Relaxed structures: YScSi2O7

In YScSi2O7, every Sc atom was replaced by Al or Lu. Each began in the structure of YScSi2O7, and the atoms and the lattice relaxed within its symmetry.

YScSi2O7 (C2/m), relaxed in PBE (VASP):
{"group": "C2/m", "cell": {"a": 10.443, "b": 8.765, "c": 6.756, "beta": 117.23}, "sites": [["O", "4i", 0.14, 0, 0.5223], ["O", "4i", 0.141, 0.5, 0.0309], ["O", "4i", 0.2298, 0, 0.227], ["O", "8j", 0.1096, 0.1548, 0.8532], ["O", "8j", 0.1098, 0.3461, 0.3931], ["Sc", "4h", 0, 0.1883, 0.5], ["Si", "4i", 0.2028, 0, 0.9682], ["Si", "4i", 0.2091, 0.5, 0.5006], ["Y", "4g", 0, 0.3013, 0]]}

YAlSi2O7 (C2/m), held on the lattice of YScSi2O7, relaxed in PBE (VASP):
{"group": "C2/m", "cell": {"a": 10.443, "b": 8.765, "c": 6.756, "beta": 117.23}, "sites": [["Al", "4h", 0, 0.1905, 0.5], ["O", "4i", 0.138, 0, 0.5131], ["O", "4i", 0.1426, 0.5, 0.0407], ["O", "4i", 0.2069, 0, 0.1895], ["O", "8j", 0.1014, 0.1589, 0.819], ["O", "8j", 0.1116, 0.3439, 0.4263], ["Si", "4i", 0.1926, 0, 0.9332], ["Si", "4i", 0.2144, 0.5, 0.5281], ["Y", "4g", 0, 0.2984, 0]]}
